Relaxed structures from a DFT study of Au on Si's site in Si2ON2 (Cmc21)

They can include metastable forms and reference structures, such as a clean host or a free molecule. Learned potentials proposed many of the starting structures, and made any amorphous part.

A periodic cell (AuN32O16Si31, charge -5), relaxed in r2SCAN:
80
Lattice="8.8846 -5.5009 0 -8.8846 -5.5009 0 0 -5.5009 -9.712" pbc="T T T"
Si 1.631 -10.203 -9.708
Au 0.646 -15.25 -9.57
O -4.444 -12.538 -9.615
O 4.491 -12.545 -9.587
O 0.031 -9.879 -9.525
N 6.159 -9.042 -9.117
N -1.905 -11.77 -9.013
N 1.991 -11.715 -8.976
N 6.965 -11.734 -8.972
N -2.499 -8.991 -8.99
N 2.623 -9.015 -8.989
N -6.219 -8.937 -8.978
N 1.896 -6.367 -8.936
O -1.007 -13.759 -7.433
Si -6 -9.135 -7.363
Si -1.459 -12.137 -7.31
Si 1.671 -11.811 -7.29
Si -2.842 -9.168 -7.298
Si 3.059 -9.091 -7.3
Si 6.28 -8.936 -7.337
Si 1.603 -6.384 -7.344
Si -1.543 -6.349 -7.307
O 4.61 -9.394 -7.079
O 0.111 -11.721 -6.964
O -4.419 -9.416 -6.988
O 0.018 -6.681 -6.947
N -1.923 -10.395 -6.597
N -2.461 -7.63 -6.568
N 2.482 -13.137 -6.55
N -2.902 -12.858 -6.522
N -6.892 -10.378 -6.537
N 2.187 -10.353 -6.515
N 6.873 -10.408 -6.518
N 2.558 -7.608 -6.512
Si -1.521 -10.238 -4.963
Si 1.657 -10.225 -4.882
Si -6.024 -7.497 -4.9
Si -2.842 -7.485 -4.909
Si 5.916 -7.395 -4.87
Si -1.603 -4.699 -4.902
Si 1.558 -4.728 -4.905
Si 2.873 -7.46 -4.847
O 0.059 -9.892 -4.706
O -4.429 -7.209 -4.655
O -0.017 -4.4 -4.628
O 4.391 -7.083 -4.369
N 1.952 -11.77 -4.169
N -2.43 -8.982 -4.155
N -1.934 -11.714 -4.145
N -6.412 -8.994 -4.128
N 2.539 -8.963 -4.125
N 6.383 -8.937 -4.135
N -1.965 -6.214 -4.124
N 1.901 -6.227 -4.12
Si -2.851 -9.146 -2.49
Si -1.581 -6.369 -2.458
Si 7.341 -6.366 -2.477
Si -2.854 -3.6 -2.455
Si 2.856 -3.605 -2.457
Si 2.85 -9.149 -2.423
Si 1.589 -6.372 -2.437
Si -7.29 -6.326 -2.45
O 0.013 -12.261 -2.305
O -4.444 -9.437 -2.309
O 4.468 -9.399 -2.207
O -0.001 -6.663 -2.221
N 1.936 -10.358 -1.862
N -2.502 -7.62 -1.752
N -2.001 -10.404 -1.736
N -6.398 -7.625 -1.708
N 2.526 -7.585 -1.706
N 6.447 -7.62 -1.695
N -1.937 -4.86 -1.699
N 1.961 -4.86 -1.69
Si -2.894 -7.487 -0.061
Si 2.912 -7.493 -0.013
Si -1.558 -4.751 -0.002
Si 7.366 -4.647 -0.037
Si -2.833 -1.946 -0.021
Si 2.848 -1.918 -0.012

A periodic cell (AuN32O16Si31, charge -4, atomic moments summing to 0.8 μB), relaxed in r2SCAN:
80
Lattice="8.8846 -5.5009 0 -8.8846 -5.5009 0 0 -5.5009 -9.712" pbc="T T T"
Si 2.922 -12.941 -9.699
Si 1.62 -10.162 -9.691
Si 2.846 -7.374 -9.701
O -4.432 -12.543 -9.594
Au 0.62 -15.137 -9.537
O 4.509 -12.545 -9.544
O 0.013 -9.879 -9.52
N 6.147 -9.091 -9.167
N -1.883 -11.805 -9.045
N 2.012 -11.663 -8.952
N -2.511 -9.019 -9.004
N 2.593 -8.962 -8.969
N -1.873 -6.265 -8.999
N 2.608 -14.378 -8.949
N 1.905 -6.289 -8.927
O -0.928 -13.846 -7.635
Si -1.39 -12.187 -7.373
Si 6.303 -9.006 -7.39
Si 1.709 -11.785 -7.266
Si -2.84 -9.205 -7.311
Si -5.997 -9.106 -7.337
Si 3.061 -9.061 -7.292
Si -1.526 -6.388 -7.313
Si 1.616 -6.355 -7.329
O 4.616 -9.372 -7.103
O -4.422 -9.439 -7.011
O 0.035 -6.693 -6.958
O 0.143 -11.794 -6.932
N -1.92 -10.443 -6.627
N -2.455 -7.66 -6.585
N 2.528 -13.097 -6.519
N -2.717 -12.976 -6.522
N 6.893 -10.435 -6.538
N -6.913 -10.338 -6.523
N 2.183 -10.316 -6.493
N 2.574 -7.575 -6.503
Si -1.527 -10.278 -4.988
Si 1.646 -10.187 -4.863
Si -6.007 -7.453 -4.861
Si -2.834 -7.514 -4.92
Si 5.95 -7.452 -4.878
Si -1.606 -4.73 -4.905
Si 1.553 -4.687 -4.884
Si 2.874 -7.431 -4.834
O 0.043 -9.902 -4.715
O -4.408 -7.198 -4.63
O -0.032 -4.384 -4.623
O 4.42 -7.089 -4.441
N -1.916 -11.76 -4.163
N -2.452 -9.027 -4.182
N 1.988 -11.707 -4.11
N 6.34 -8.996 -4.133
N -6.433 -8.944 -4.102
N 2.499 -8.918 -4.086
N -1.934 -6.254 -4.143
N 1.929 -6.182 -4.1
Si -2.864 -9.167 -2.517
Si -1.573 -6.389 -2.471
Si 7.322 -6.415 -2.497
Si -2.913 -3.646 -2.455
Si 2.788 -9.11 -2.382
Si -7.329 -6.292 -2.412
Si 1.594 -6.327 -2.421
Si 2.849 -3.561 -2.435
O -0.004 -12.285 -2.276
O -4.456 -9.427 -2.298
O 4.399 -9.444 -2.184
O 0.01 -6.653 -2.208
N -2.003 -10.436 -1.767
N 1.758 -10.268 -1.804
N -2.489 -7.651 -1.773
N 6.405 -7.652 -1.713
N -6.389 -7.565 -1.687
N 2.531 -7.539 -1.675
N -1.97 -4.889 -1.71
N 1.949 -4.813 -1.671
Si -2.894 -7.51 -0.089
Si 7.322 -4.704 -0.091
Si -1.565 -4.771 -0.021
Si -2.83 -1.979 -0.029

A periodic cell (AuN64O32Si63, charge -1), relaxed in r2SCAN:
160
Lattice="-8.8846 0 9.712 8.8846 0 9.712 -8.8846 11.0019 0" pbc="T T T"
N -6.298 7.436 0.734
O -0.375 1.413 0.943
Si -1.584 4.655 2.447
Si -6.016 7.378 2.426
Si -7.379 10.118 2.402
Si -2.969 1.924 2.487
O -4.444 7.081 2.735
O -8.944 9.865 2.811
N 1.965 0.619 3.149
N -2.046 0.671 3.225
N -2.528 3.432 3.206
N -6.95 6.138 3.178
N -6.427 8.877 3.178
Si 1.577 0.772 4.815
Si -6.018 3.54 4.841
Si -6.032 9.033 4.841
Si -1.58 0.822 4.865
Si -2.873 3.583 4.882
Si -7.315 6.283 4.854
Si -1.569 6.331 4.873
Si -11.762 9.069 4.884
Si -2.881 9.085 4.896
O 0.005 1.114 5.066
O -4.452 3.897 5.104
O -8.882 6.626 5.116
O -4.463 9.376 5.113
N -6.336 2.013 5.569
N 2.509 1.998 5.606
N -2.45 2.09 5.636
N -6.964 4.766 5.601
N -1.957 4.83 5.634
N -6.376 7.516 5.606
N -2.481 7.577 5.64
N -10.854 10.322 5.641
N -6.965 10.267 5.601
Si -5.941 1.894 7.249
Si -2.804 1.938 7.305
Si 2.878 1.856 7.278
Si -7.316 4.62 7.28
Si 1.578 4.611 7.272
Si -1.559 4.68 7.301
Si -11.75 7.41 7.311
Si -6.016 7.38 7.281
Si -2.861 7.424 7.311
Si -7.328 10.127 7.274
Si -10.471 10.162 7.31
Si -1.553 10.182 7.346
O 4.458 1.54 7.542
O -4.369 1.649 7.519
O -8.896 4.305 7.542
O 0.004 4.326 7.522
O -4.436 7.085 7.541
O -8.901 9.807 7.536
N -6.75 0.547 7.851
N 1.938 0.628 8.041
N -6.369 3.393 8.011
N 2.482 3.359 8.032
N -6.953 6.141 8.029
N 1.961 6.104 8.033
N -6.402 8.888 8.032
N -1.916 0.676 8.066
N -2.438 3.431 8.072
N -10.821 6.176 8.07
N -1.93 6.185 8.064
N -11.412 8.928 8.067
N -2.497 8.936 8.075
Au -7.766 0.867 9.495
Si -1.586 0.825 9.746
Si 1.566 0.78 9.715
Si 2.821 3.538 9.711
Si -5.968 3.559 9.7
Si -2.856 3.596 9.729
Si 5.914 3.597 9.745
Si -10.479 6.318 9.746
Si -7.331 6.281 9.706
Si -1.555 6.327 9.739
Si 1.577 6.267 9.705
Si -14.953 8.995 9.701
Si -6.038 9.032 9.706
Si -11.808 9.08 9.739
Si -2.89 9.056 9.745
Si 7.178 0.869 9.879
O -4.406 4.027 9.88
O 4.356 4.015 9.94
O -0.003 1.125 9.988
O -8.9 6.624 9.979
O 0.019 6.67 9.954
O -13.384 9.396 9.962
O -4.469 9.361 9.959
N -6.952 4.781 10.45
N -16.058 10.014 10.449
N 2.517 2.012 10.467
N -6.206 2.105 10.47
N -2.511 2.077 10.498
N 6.081 2.053 10.491
N 1.842 4.737 10.458
N -10.872 4.804 10.494
N -1.91 4.816 10.499
N -6.397 7.521 10.452
N -11.408 7.568 10.496
N -2.496 7.553 10.495
N -10.873 10.321 10.498
N -6.966 10.268 10.464
N -2.009 10.301 10.52
Si -6.001 1.878 12.107
Si -7.317 4.606 12.123
Si 1.534 4.637 12.145
Si -6.023 7.362 12.121
Si -7.333 10.119 12.139
Si -2.879 1.912 12.177
Si 2.821 1.883 12.158
Si -1.586 4.663 12.178
Si -11.764 7.418 12.175
Si -2.881 7.407 12.166
Si -10.472 10.163 12.165
Si -1.612 10.178 12.188
O -8.899 4.33 12.39
O -4.45 7.047 12.379
O -8.906 9.787 12.379
O -4.429 1.566 12.477
O 4.367 1.581 12.529
O -0.026 4.321 12.452
N 1.889 0.636 12.885
N -1.92 0.679 12.928
N -6.402 3.379 12.909
N -2.513 3.425 12.932
N 2.464 3.402 12.886
N -6.946 6.124 12.879
N -10.823 6.178 12.912
N -1.952 6.174 12.929
N -11.398 8.933 12.932
N -6.385 8.876 12.87
N -2.534 8.915 12.923
Si -6.013 9.002 14.541
Si -1.56 0.821 14.608
Si 1.58 0.768 14.576
Si -6.021 3.513 14.565
Si -2.876 3.563 14.608
Si -7.309 6.263 14.552
Si -1.574 6.318 14.599
O -4.454 3.856 14.847
O -8.873 6.625 14.82
O -4.456 9.362 14.831
O 0.016 1.12 14.861
N -6.952 4.755 15.314
N -6.357 7.486 15.299
N -6.979 10.216 15.256
N -2.466 2.068 15.377
N -1.963 4.815 15.361
N -2.48 7.569 15.356
N -10.858 10.335 15.385
Si -7.275 10.072 16.946
Si -1.583 4.658 17.035
Si -6 7.337 16.979
Si -2.852 1.91 17.05
O -4.426 7.029 17.236
O -8.866 9.819 17.211
N -6.393 8.823 17.726
N -2.534 3.434 17.795
N -1.882 0.705 17.854

A periodic cell (AuN64O32Si63, charge +1, atomic moments summing to 1.6 μB), relaxed in r2SCAN:
160
Lattice="-8.8846 0 9.712 8.8846 0 9.712 -8.8846 11.0019 0" pbc="T T T"
N -6.349 7.485 0.723
Si -1.587 4.666 2.421
Si -6.014 7.379 2.418
Si -7.368 10.107 2.438
Si -2.961 1.937 2.466
O -4.442 7.082 2.676
O -8.941 9.85 2.73
N 1.949 0.627 3.131
N -2.006 0.689 3.179
N -2.534 3.444 3.181
N -6.954 6.149 3.158
N -6.41 8.884 3.17
Si -1.578 0.828 4.837
Si 1.571 0.786 4.817
Si -6.021 3.561 4.809
Si -7.32 6.298 4.834
Si -1.57 6.338 4.846
Si -6.016 9.042 4.841
Si -2.875 3.592 4.858
Si -11.763 9.076 4.857
O 0.003 1.131 5.044
O -4.457 3.892 5.099
O -8.884 6.641 5.096
O -4.452 9.395 5.096
N -6.349 2.024 5.549
N 2.506 2.019 5.577
N -2.463 2.088 5.604
N -6.968 4.775 5.579
N -1.955 4.835 5.606
N -6.371 7.523 5.586
N -2.488 7.58 5.609
N -10.846 10.328 5.605
N -6.961 10.278 5.58
Si -5.913 1.936 7.196
Si -7.341 4.639 7.249
Si 1.57 4.627 7.247
Si -2.791 1.937 7.277
Si 2.865 1.876 7.256
Si -1.563 4.689 7.272
Si -11.742 7.418 7.279
Si -6.011 7.388 7.262
Si -2.863 7.426 7.279
Si -7.326 10.136 7.256
Si -10.461 10.165 7.275
Si -1.578 10.2 7.313
O -4.37 1.642 7.512
O 4.441 1.56 7.514
O -8.905 4.305 7.523
O 0 4.34 7.503
O -4.434 7.094 7.525
O -8.896 9.809 7.508
N -6.688 0.54 7.877
N 1.932 0.643 8.012
N -1.912 0.678 8.036
N -6.411 3.378 7.998
N -2.451 3.437 8.039
N 2.479 3.383 8.007
N -6.943 6.139 8.01
N 1.955 6.129 8.008
N -10.818 6.183 8.039
N -1.935 6.191 8.036
N -11.403 8.936 8.033
N -6.4 8.896 8.008
N -2.481 8.937 8.045
Au -7.634 0.865 9.551
Si -1.57 0.827 9.715
Si 1.569 0.794 9.687
Si -5.979 3.601 9.663
Si -2.842 3.588 9.702
Si 2.824 3.554 9.683
Si 5.919 3.622 9.709
Si -10.471 6.325 9.714
Si -7.329 6.302 9.683
Si -1.569 6.334 9.71
Si 1.553 6.279 9.675
Si -14.893 8.984 9.658
Si -6.032 9.046 9.681
Si -11.77 9.084 9.706
Si -2.891 9.059 9.712
Si 7.123 0.865 9.803
O -4.416 3.97 9.874
O 4.362 4.012 9.924
O 0.004 6.684 9.93
O -13.359 9.414 9.925
O -4.463 9.383 9.928
O 0.005 1.14 9.963
O -8.895 6.633 9.954
N 2.514 2.031 10.439
N -6.956 4.787 10.429
N 1.858 4.766 10.434
N -6.388 7.531 10.428
N -16.008 10.035 10.437
N -6.96 10.282 10.437
O -9.234 1.463 10.451
N -6.234 2.107 10.458
N -2.501 2.074 10.465
N 6.119 2.077 10.47
N -10.863 4.813 10.465
N -1.925 4.823 10.469
N -11.4 7.575 10.463
N -2.503 7.563 10.468
N -10.855 10.326 10.469
N -1.996 10.314 10.48
Si -5.993 1.878 12.14
Si -2.859 1.916 12.144
Si 2.828 1.895 12.124
Si -7.326 4.626 12.106
Si 1.533 4.646 12.118
Si -1.587 4.671 12.147
Si -11.756 7.425 12.142
Si -6.021 7.376 12.098
Si -2.885 7.411 12.14
Si -7.331 10.131 12.107
Si -10.464 10.166 12.139
Si -1.622 10.177 12.155
O -4.424 1.56 12.41
O -8.901 4.32 12.361
O -0.026 4.325 12.412
O -4.453 7.053 12.363
O -8.899 9.796 12.364
O 4.377 1.576 12.485
N -6.383 8.892 12.847
N 1.894 0.649 12.858
N -1.916 0.683 12.9
N -6.396 3.39 12.875
N -2.517 3.431 12.895
N 2.472 3.413 12.859
N -6.953 6.139 12.854
N -10.82 6.186 12.885
N -1.948 6.183 12.896
N -11.399 8.939 12.9
N -2.541 8.927 12.893
Si 1.567 0.786 14.533
Si -6.018 3.538 14.546
Si -7.318 6.282 14.526
Si -6.002 9.017 14.51
Si -1.562 0.831 14.578
Si -2.876 3.575 14.57
Si -1.575 6.326 14.568
Si -11.758 9.088 14.576
O 0.015 1.138 14.848
O -4.453 3.876 14.811
O -8.877 6.643 14.801
O -4.455 9.388 14.816
N -6.973 10.241 15.246
N -2.48 2.074 15.336
N -6.955 4.774 15.287
N -1.959 4.821 15.326
N -6.361 7.507 15.273
N -2.489 7.574 15.323
N -10.834 10.332 15.35
Si -5.99 7.337 16.941
Si -7.287 10.057 16.908
Si -2.879 1.934 17.003
Si -1.591 4.668 17
O -4.424 7.052 17.223
O -8.861 9.945 17.265
N -6.39 8.842 17.699
N -1.928 0.715 17.805
N -2.544 3.447 17.76

A periodic cell (AuN64O32Si63, charge -3), relaxed in r2SCAN:
160
Lattice="-8.8846 0 9.712 8.8846 0 9.712 -8.8846 11.0019 0" pbc="T T T"
N -6.297 7.496 0.723
O -0.454 1.321 1.388
Si -2.918 1.923 2.406
Si -1.573 4.665 2.417
Si -6.019 7.452 2.414
Si -10.425 10.232 2.423
Si -7.334 10.192 2.374
O -4.446 7.109 2.71
O -8.897 9.884 2.833
N -2.116 0.647 3.24
N 1.995 0.677 3.176
N -2.492 3.427 3.175
N -6.949 6.201 3.173
N -6.411 8.926 3.202
Si -1.609 0.831 4.848
Si 1.56 0.829 4.807
Si -6.006 3.604 4.833
Si -2.866 3.585 4.844
Si -7.316 6.344 4.847
Si -1.574 6.337 4.849
Si -11.75 9.094 4.839
Si -6.037 9.089 4.846
O -0.025 1.144 5.055
O -4.433 3.958 5.063
O -8.893 6.661 5.096
O -4.457 9.398 5.12
N -6.339 2.096 5.556
N -2.498 2.091 5.624
N 2.457 2.074 5.615
N -6.942 4.838 5.597
N -1.941 4.828 5.606
N -6.401 7.58 5.619
N -2.499 7.576 5.613
N -10.846 10.329 5.634
N -6.954 10.333 5.615
Si -6.045 1.939 7.273
Si -2.89 1.934 7.289
Si 2.844 1.932 7.275
Si -7.298 4.679 7.281
Si -1.576 4.68 7.28
Si 1.569 4.69 7.272
Si -11.762 7.432 7.285
Si -6.029 7.436 7.285
Si -2.876 7.435 7.289
Si -10.473 10.184 7.297
Si -7.324 10.19 7.278
Si -1.582 10.2 7.315
O -4.454 1.611 7.507
O 4.416 1.621 7.511
O -8.885 4.371 7.506
O -0.003 4.366 7.518
O -4.454 7.104 7.52
O -8.896 9.865 7.543
N -7.073 0.754 7.807
N 1.919 0.696 8.044
N -2.471 3.43 8.044
N 2.467 3.437 8.034
N -6.324 3.488 8.006
N -10.839 6.189 8.043
N -6.968 6.208 8.032
N -1.95 6.187 8.039
N 1.941 6.192 8.023
N -2.523 8.938 8.041
N -6.394 8.952 8.037
N -1.963 0.691 8.053
N -11.38 8.932 8.051
Au -8.089 1.212 9.528
Si -1.612 0.847 9.728
Si 1.549 0.842 9.715
Si -5.941 3.583 9.713
Si -2.867 3.625 9.71
Si 2.828 3.599 9.706
Si 5.938 3.582 9.705
Si -10.476 6.324 9.719
Si -7.323 6.322 9.71
Si -1.559 6.348 9.712
Si 1.583 6.342 9.703
Si -14.957 9.104 9.729
Si -11.786 9.085 9.719
Si -6.028 9.091 9.712
Si -2.872 9.098 9.719
Si 7.386 0.899 9.841
O 4.379 4.022 9.922
O -4.387 4.134 9.86
O 0.009 6.705 9.936
O -13.344 9.396 9.93
O -0.029 1.164 9.967
O -8.902 6.65 9.959
O -4.458 9.4 9.962
N 6.138 2.05 10.409
N 1.86 4.806 10.45
N -6.111 2.136 10.463
N -2.539 2.098 10.481
N 2.479 2.083 10.464
N -10.86 4.811 10.463
N -6.929 4.832 10.453
N -1.883 4.825 10.468
N -11.39 7.576 10.478
N -6.407 7.581 10.456
N -2.511 7.567 10.46
N -15.923 10.156 10.491
N -10.853 10.332 10.477
N -6.959 10.333 10.465
N -1.953 10.309 10.471
Si -5.98 1.917 12.083
Si 2.831 1.945 12.148
Si -7.297 4.655 12.119
Si 1.551 4.7 12.135
Si -6.018 7.424 12.124
Si -2.865 7.45 12.137
Si -10.467 10.187 12.148
Si -7.322 10.185 12.145
Si -2.888 1.936 12.168
Si -1.574 4.688 12.151
Si -11.767 7.431 12.151
O 4.388 1.65 12.435
O -8.883 4.397 12.378
O -0.01 4.364 12.431
O -4.442 7.111 12.369
O -8.895 9.833 12.37
O -4.417 1.606 12.541
N -1.917 0.702 12.898
N 1.904 0.699 12.89
N -6.398 3.43 12.906
N -2.497 3.452 12.908
N 2.481 3.468 12.875
N -10.836 6.184 12.891
N -6.935 6.183 12.881
N -1.955 6.196 12.898
N -11.39 8.945 12.907
N -6.383 8.938 12.872
N -2.484 8.944 12.888
Si -1.569 0.84 14.585
Si 1.582 0.836 14.595
Si -6.033 3.568 14.557
Si -2.884 3.581 14.583
Si -7.306 6.328 14.551
Si -1.582 6.339 14.57
Si -11.766 9.096 14.583
Si -6.021 9.079 14.552
O 0.002 1.172 14.815
O -4.458 3.9 14.83
O -8.883 6.66 14.795
O -4.444 9.396 14.792
N -2.498 2.079 15.34
N -6.946 4.824 15.316
N -1.96 4.833 15.329
N -6.378 7.563 15.304
N -2.499 7.583 15.325
N -10.853 10.341 15.335
N -6.963 10.293 15.277
Si -2.874 1.908 17.026
Si -1.58 4.673 17.003
Si -6.025 7.455 16.991
Si -7.343 10.205 16.989
O -4.449 7.101 17.222
O -8.912 9.773 17.163
N -2.53 3.449 17.748
N -6.39 8.951 17.731
N -1.992 0.673 17.799

A periodic cell (AuN64O32Si63, charge -2, atomic moments summing to 0.8 μB), relaxed in r2SCAN:
160
Lattice="-8.8846 0 9.712 8.8846 0 9.712 -8.8846 11.0019 0" pbc="T T T"
N -6.305 7.477 0.73
O -0.456 1.493 1.013
Si -1.583 4.663 2.436
Si -6.023 7.42 2.421
Si -7.354 10.172 2.391
Si -2.98 1.933 2.459
Si -10.481 10.206 2.457
O -4.449 7.106 2.725
O -8.928 9.91 2.801
N -2.071 0.68 3.221
N 1.983 0.659 3.164
N -2.526 3.438 3.19
N -6.952 6.174 3.177
N -6.43 8.908 3.188
Si 1.572 0.805 4.812
Si -6.016 3.57 4.837
Si -6.041 9.062 4.844
Si -1.592 0.838 4.853
Si -2.874 3.594 4.866
Si -7.317 6.31 4.854
Si -1.573 6.343 4.863
Si -11.759 9.086 4.87
Si -2.887 9.101 4.887
O -0.008 1.132 5.058
O -4.448 3.932 5.086
O -8.887 6.645 5.11
O -4.467 9.39 5.116
N 2.485 2.036 5.616
N -6.337 2.05 5.554
N -2.463 2.103 5.629
N -6.959 4.797 5.602
N -1.955 4.84 5.623
N -6.39 7.547 5.611
N -2.489 7.588 5.63
N -10.855 10.338 5.636
N -6.965 10.301 5.609
Si -5.981 1.906 7.253
Si -2.835 1.947 7.297
Si 2.859 1.892 7.281
Si -7.307 4.637 7.286
Si 1.571 4.649 7.273
Si -1.569 4.691 7.292
Si -11.754 7.425 7.303
Si -6.027 7.405 7.284
Si -2.87 7.44 7.303
Si -10.476 10.181 7.304
Si -7.331 10.158 7.277
Si -1.563 10.197 7.334
O -4.396 1.646 7.501
O 4.437 1.577 7.528
O -8.894 4.331 7.53
O -0.002 4.354 7.52
O -4.446 7.107 7.534
O -8.904 9.838 7.535
N -6.851 0.604 7.799
N 1.927 0.66 8.047
N -6.354 3.422 8.013
N 2.466 3.395 8.037
N 1.952 6.144 8.031
N -6.96 6.166 8.03
N -6.409 8.916 8.034
N -1.935 0.692 8.063
N -2.442 3.437 8.062
N -10.827 6.188 8.062
N -1.942 6.197 8.055
N -11.401 8.938 8.06
N -2.512 8.949 8.064
Au -7.891 0.944 9.467
Si -1.603 0.847 9.742
Si 1.554 0.812 9.719
Si -5.939 3.557 9.715
Si -2.864 3.623 9.72
Si 2.813 3.576 9.712
Si 5.899 3.602 9.734
Si -10.479 6.323 9.739
Si -7.326 6.288 9.709
Si -1.56 6.346 9.729
Si 1.574 6.311 9.704
Si -14.956 9.054 9.704
Si -11.799 9.09 9.731
Si -6.043 9.057 9.708
Si -2.892 9.081 9.736
O -4.392 4.123 9.839
Si 7.194 0.9 9.863
O 4.348 4.062 9.923
O 0.01 6.703 9.946
O -13.367 9.403 9.947
O -0.018 1.156 9.983
O -8.9 6.629 9.976
O -4.474 9.39 9.957
N -6.399 7.542 10.448
N 2.503 2.049 10.469
N 6.012 2.049 10.457
N -6.082 2.118 10.486
N -2.534 2.097 10.496
N -10.875 4.808 10.484
N -6.944 4.792 10.452
N -1.895 4.83 10.489
N 1.835 4.777 10.456
N -11.399 7.579 10.49
N -2.508 7.569 10.483
N -15.988 10.101 10.468
N -10.866 10.335 10.491
N -6.974 10.297 10.463
N -2.005 10.319 10.506
Si -5.963 1.906 12.104
Si -7.31 4.622 12.122
Si 1.535 4.674 12.142
Si -6.023 7.386 12.118
Si -7.334 10.147 12.141
Si -2.882 1.93 12.184
Si 2.811 1.915 12.16
Si -1.582 4.683 12.169
Si -11.768 7.433 12.166
Si -2.877 7.43 12.157
Si -10.469 10.18 12.16
O -8.897 4.362 12.391
O -4.448 7.075 12.379
O -8.904 9.797 12.376
O 4.355 1.609 12.536
O -0.023 4.347 12.451
O -4.408 1.581 12.569
N -1.903 0.7 12.915
N 1.875 0.668 12.882
N -6.4 3.406 12.917
N -2.507 3.448 12.926
N 2.464 3.44 12.88
N -10.832 6.188 12.904
N -6.946 6.15 12.877
N -1.953 6.192 12.919
N -11.4 8.948 12.923
N -6.381 8.902 12.859
N -2.513 8.933 12.912
Si -7.31 6.292 14.549
Si -6.017 9.03 14.534
Si -1.562 0.838 14.6
Si 1.579 0.796 14.584
Si -6.028 3.542 14.567
Si -2.882 3.581 14.601
Si -1.578 6.334 14.592
O -8.879 6.646 14.809
O -4.454 9.378 14.811
O 0.01 1.144 14.856
O -4.457 3.882 14.851
N -6.985 10.235 15.237
N -6.952 4.789 15.318
N -6.362 7.516 15.296
N -2.485 7.584 15.347
N -2.476 2.084 15.364
N -1.965 4.831 15.354
N -10.873 10.354 15.369
Si -7.304 10.118 16.94
Si -2.866 1.921 17.038
Si -1.583 4.67 17.028
Si -6.009 7.386 16.981
O -4.434 7.059 17.229
O -8.892 9.78 17.155
N -6.398 8.872 17.723
N -1.927 0.707 17.835
N -2.539 3.447 17.783

A periodic cell (AuN64O32Si63, atomic moments summing to 0.8 μB), relaxed in r2SCAN:
160
Lattice="-8.8846 0 9.712 8.8846 0 9.712 -8.8846 11.0019 0" pbc="T T T"
N -6.353 7.487 0.735
O -0.363 1.422 0.89
Si -1.592 4.66 2.443
Si -6.026 7.385 2.426
Si -7.378 10.122 2.432
Si -2.969 1.93 2.486
O -4.454 7.086 2.703
O -8.947 9.851 2.755
N 1.947 0.624 3.157
N -2.034 0.676 3.214
N -2.535 3.437 3.203
N -6.96 6.148 3.173
N -6.425 8.888 3.178
Si 1.567 0.78 4.833
Si -6.022 3.548 4.831
Si -6.029 9.038 4.848
Si -1.587 0.824 4.861
Si -2.878 3.588 4.879
Si -7.323 6.289 4.851
Si -1.576 6.334 4.868
Si -11.769 9.071 4.878
Si -2.879 9.087 4.889
O -0.003 1.121 5.066
O -4.458 3.898 5.108
O -8.888 6.631 5.114
O -4.461 9.388 5.106
N -6.342 2.015 5.559
N 2.505 2.008 5.6
N -2.461 2.09 5.629
N -6.97 4.769 5.595
N -1.959 4.832 5.629
N -6.378 7.52 5.6
N -2.491 7.578 5.633
N -10.855 10.323 5.631
N -6.967 10.272 5.6
Si -5.935 1.895 7.226
Si -2.804 1.939 7.299
Si 2.874 1.866 7.277
Si -7.333 4.623 7.269
Si 1.569 4.618 7.266
Si -1.567 4.685 7.296
Si -11.751 7.411 7.302
Si -6.02 7.381 7.277
Si -2.868 7.426 7.303
Si -7.33 10.13 7.275
Si -10.47 10.164 7.299
Si -1.561 10.187 7.341
O 4.452 1.547 7.539
O -4.372 1.653 7.522
O -8.905 4.301 7.538
O -0.002 4.331 7.522
O -4.441 7.086 7.54
O -8.902 9.81 7.53
N -6.739 0.543 7.844
N 1.934 0.635 8.033
N -6.4 3.375 8.01
N 2.48 3.373 8.025
N -6.953 6.135 8.024
N 1.952 6.117 8.026
N -6.406 8.888 8.027
N -1.918 0.677 8.058
N -2.452 3.436 8.066
N -10.823 6.178 8.062
N -1.939 6.188 8.058
N -11.409 8.929 8.056
N -2.499 8.938 8.067
Au -7.708 0.855 9.528
Si -1.577 0.824 9.736
Si 1.567 0.788 9.707
Si -5.995 3.562 9.68
Si -2.858 3.583 9.726
Si 2.821 3.551 9.703
Si 5.913 3.61 9.736
Si -10.478 6.32 9.738
Si -7.334 6.284 9.699
Si -1.574 6.329 9.733
Si 1.553 6.28 9.693
Si -14.913 8.999 9.667
Si -6.042 9.035 9.7
Si -11.784 9.08 9.729
Si -2.899 9.059 9.735
Si 7.154 0.873 9.859
O -4.43 3.953 9.91
O 4.357 4.019 9.939
O -13.367 9.406 9.95
O 0.001 1.133 9.979
O -8.9 6.625 9.974
O 0 6.674 9.951
O -4.474 9.368 9.953
N -6.964 4.773 10.442
N -6.397 7.52 10.444
N -16.01 10.066 10.442
N 2.51 2.027 10.459
N -6.244 2.074 10.464
N -2.503 2.07 10.49
N 6.095 2.068 10.49
N -10.87 4.808 10.488
N -1.936 4.819 10.492
N 1.851 4.762 10.451
N -11.406 7.57 10.488
N -2.507 7.559 10.489
N -10.862 10.322 10.49
N -6.968 10.274 10.455
N -2.013 10.309 10.507
Si -6.012 1.872 12.134
Si 2.819 1.892 12.147
Si -7.329 4.614 12.12
Si 1.529 4.644 12.136
Si -6.026 7.367 12.114
Si -7.336 10.125 12.128
Si -2.874 1.91 12.166
Si -1.595 4.664 12.169
Si -11.767 7.421 12.166
Si -2.888 7.407 12.16
Si -10.471 10.163 12.16
Si -1.627 10.178 12.177
O -4.437 1.565 12.432
O -8.906 4.325 12.385
O -0.032 4.322 12.43
O -4.456 7.046 12.377
O -8.906 9.792 12.379
O 4.366 1.58 12.512
N 1.885 0.644 12.873
N -1.93 0.677 12.924
N -6.404 3.381 12.894
N -2.519 3.423 12.922
N 2.464 3.412 12.877
N -6.954 6.129 12.871
N -10.831 6.18 12.907
N -1.955 6.176 12.92
N -11.403 8.934 12.924
N -6.387 8.883 12.86
N -2.541 8.918 12.916
Si -7.319 6.271 14.543
Si -6.014 9.008 14.528
Si -1.565 0.824 14.601
Si 1.569 0.777 14.558
Si -6.024 3.525 14.561
Si -2.88 3.567 14.598
Si -1.58 6.32 14.59
O -4.458 3.866 14.833
O -8.881 6.633 14.813
O -4.463 9.374 14.83
O 0.011 1.133 14.855
N -6.992 10.222 15.245
N -6.96 4.762 15.305
N -6.362 7.493 15.288
N -2.49 7.569 15.346
N -2.477 2.069 15.367
N -1.966 4.816 15.352
N -10.848 10.333 15.378
Si -7.279 10.07 16.926
Si -2.862 1.918 17.039
Si -1.591 4.662 17.024
Si -6 7.336 16.963
O -4.431 7.036 17.236
O -8.864 9.857 17.251
N -6.39 8.831 17.711
N -1.891 0.712 17.843
N -2.542 3.44 17.787
